AuCoPtSn (F-43m)

This crystal was built from AgCuNiSn (F-43m; itself made from Ni2CuSn by substitution) by replacing Ni by Pt, then replacing Ag by Au, then replacing Cu by Co.

How was it computed?
Structure relaxed by PBE in the program VASP. Also run on that structure: all-electron LDA (FLEUR). Relaxed separately: the machine-learned potential MACE-MPA-0.

Computing times, on virtual CPUs of a shared server
Method | k-points | One run
PBE (VASP) | 10×10×10 | not given
LDA (FLEUR) | 10×10×10 | 6.2 min on 1 CPU
MACE-MPA-0 | n/a | under 1 s on 1 CPU
One run is the wall time to compute the 4-atom cell from scratch, at fixed geometry with those k-points, plus any analysis of its bands, orbitals and charges, which differs between methods.

A machine-learned potential finds that this structure, once disturbed, distorts and gains at least 77 meV per atom. The density of states is a broadened average over interpolated bands, and can be 20% or more from the value at the Fermi level itself. The Fermi velocity is from interpolated bands, which at times puts it 10 to 20% too low. Bulk AuCoPtSn was computed with parallel spins. At its relaxed geometry under PBE, the lower of two antiparallel starts ends within 15 meV per magnetic atom, so the true order is left open.

Where are the atoms?
Cubic, F-43m (No. 216), with a = 6.443 Å
Pt 4d (1/4, 1/4, 3/4)
Co 4a (0, 0, 0)
Au 4c (1/4, 1/4, 1/4)
Sn 4b (0, 0, 1/2)

What does the calculation predict?
Property | PBE | MACE-MPA-0 | LDA
Formation energy (eV/atom) | 0.068 | 0.064 | n/a
Spin moment per atom (μB) | 0.42 | n/a | 0.38
Volume per atom (Å³) | 16.72 | 16.80 | n/a
Density of states at E_F (states/eV per atom) | 0.98 | n/a | 1.52
Mean Fermi velocity (10⁵ m/s) | 3.4 | n/a | 2.3

It has no band gap in PBE, and the states at the Fermi level are mainly Co d.

What is known of its stability?
At 0 K, MACE-MPA-0 finds it unstable against strain. In PBE it is unstable against its elements.